Relaxed structures: Rb2OsF6

One point defect at a time was put into Rb2OsF6: F vacancy; Os vacancy; F interstitial. The perfect cell has 36 atoms. Its lattice was held, and the atoms relaxed.

Rb2OsF6 (Fm-3m), spin-polarized, relaxed in PBEsol:
{"group": "Fm-3m", "cell": {"a": 8.62}, "sites": [["F", "24e", 0, 0, 0.2259], ["Os", "4a", 0, 0, 0], ["Rb", "8c", 0.25, 0.25, 0.25]]}

A neutral F vacancy in Rb2OsF6 (Fm-3m), 36-atom cell, spin-polarized, relaxed in r2SCAN:
{"group": "P4mm", "cell": {"a": 8.597, "c": 8.597}, "sites": [["F", "1a", 0, 0, 0.2223], ["F", "1a", 0, 0, 0.7618], ["F", "1b", 0.5, 0.5, 0.7779], ["F", "2c", 0, 0.5, 0.2735], ["F", "2c", 0, 0.5, 0.7187], ["F", "4e", 0, 0.2267, 0.9916], ["F", "4e", 0, 0.271, 0.4966], ["F", "4f", 0.2291, 0.5, 0.4938], ["F", "4f", 0.2742, 0.5, 0.0243], ["Os", "1a", 0, 0, 0.9906], ["Os", "1b", 0.5, 0.5, 0.0248], ["Os", "2c", 0, 0.5, 0.4959], ["Rb", "4d", 0.239, 0.239, 0.2535], ["Rb", "4d", 0.2542, 0.2542, 0.7454]]}

A neutral F vacancy in Rb2OsF6 (Fm-3m), 36-atom cell, spin-polarized, relaxed in PBEsol:
{"group": "P4mm", "cell": {"a": 8.62, "c": 8.62}, "sites": [["F", "1a", 0, 0, 0.2186], ["F", "1a", 0, 0, 0.7651], ["F", "1b", 0.5, 0.5, 0.7784], ["F", "2c", 0, 0.5, 0.2703], ["F", "2c", 0, 0.5, 0.7218], ["F", "4e", 0, 0.2261, 0.9917], ["F", "4e", 0, 0.2736, 0.4959], ["F", "4f", 0.2269, 0.5, 0.4944], ["F", "4f", 0.2753, 0.5, 0.0246], ["Os", "1a", 0, 0, 0.9905], ["Os", "1b", 0.5, 0.5, 0.0244], ["Os", "2c", 0, 0.5, 0.4958], ["Rb", "4d", 0.2404, 0.2404, 0.2512], ["Rb", "4d", 0.2556, 0.2556, 0.7475]]}

A neutral Os vacancy in Rb2OsF6 (Fm-3m), 36-atom cell, spin-polarized, relaxed in r2SCAN:
{"group": "Pm-3m", "cell": {"a": 8.597}, "sites": [["F", "6e", 0, 0, 0.2767], ["F", "6f", 0.2196, 0.5, 0.5], ["F", "12h", 0, 0.2804, 0.5], ["Os", "3c", 0, 0.5, 0.5], ["Rb", "8g", 0.2159, 0.2159, 0.2159]]}

A neutral Os vacancy in Rb2OsF6 (Fm-3m), 36-atom cell, spin-polarized, relaxed in PBEsol:
{"group": "Pm-3m", "cell": {"a": 8.62}, "sites": [["F", "6e", 0, 0, 0.2743], ["F", "6f", 0.2189, 0.5, 0.5], ["F", "12h", 0, 0.2809, 0.5], ["Os", "3c", 0, 0.5, 0.5], ["Rb", "8g", 0.2132, 0.2132, 0.2132]]}

A neutral F interstitial in Rb2OsF6 (Fm-3m), 36-atom cell, spin-polarized, relaxed in r2SCAN:
{"group": "Amm2", "cell": {"a": 8.597, "b": 12.159, "c": 12.159}, "sites": [["F", "2b", 0.5, 0, 0.676], ["F", "4c", 0.2709, 0, 0.5135], ["F", "4c", 0.2722, 0, 0.0067], ["F", "4d", 0, 0.1317, 0.3662], ["F", "4d", 0, 0.1333, 0.1373], ["F", "4d", 0, 0.1386, 0.6386], ["F", "4d", 0, 0.1403, 0.8688], ["F", "4e", 0.5, 0.0959, 0.3846], ["F", "4e", 0.5, 0.1135, 0.1178], ["F", "4e", 0.5, 0.1158, 0.8983], ["F", "4e", 0.5, 0.1495, 0.5648], ["F", "8f", 0.2222, 0.2472, 0.2527], ["Os", "2b", 0.5, 0, 0.0067], ["Os", "2b", 0.5, 0, 0.5143], ["Os", "4d", 0, 0.2463, 0.2523], ["Rb", "4c", 0.2236, 0, 0.7638], ["Rb", "4c", 0.2489, 0, 0.2567], ["Rb", "8f", 0.2356, 0.2483, 0.0008]]}

A neutral F interstitial in Rb2OsF6 (Fm-3m), 36-atom cell, spin-polarized, relaxed in PBEsol:
{"group": "Amm2", "cell": {"a": 8.62, "b": 12.191, "c": 12.191}, "sites": [["F", "2b", 0.5, 0, 0.6732], ["F", "4c", 0.2703, 0, 0.5129], ["F", "4c", 0.2738, 0, 0.0064], ["F", "4d", 0, 0.1333, 0.3652], ["F", "4d", 0, 0.1343, 0.1389], ["F", "4d", 0, 0.1403, 0.6408], ["F", "4d", 0, 0.1409, 0.8674], ["F", "4e", 0.5, 0.0951, 0.3843], ["F", "4e", 0.5, 0.1107, 0.1194], ["F", "4e", 0.5, 0.113, 0.8964], ["F", "4e", 0.5, 0.1513, 0.5647], ["F", "8f", 0.2242, 0.2468, 0.2532], ["Os", "2b", 0.5, 0, 0.0068], ["Os", "2b", 0.5, 0, 0.5136], ["Os", "4d", 0, 0.2462, 0.2527], ["Rb", "4c", 0.2261, 0, 0.7618], ["Rb", "4c", 0.2519, 0, 0.259], ["Rb", "8f", 0.2396, 0.249, 0.0009]]}
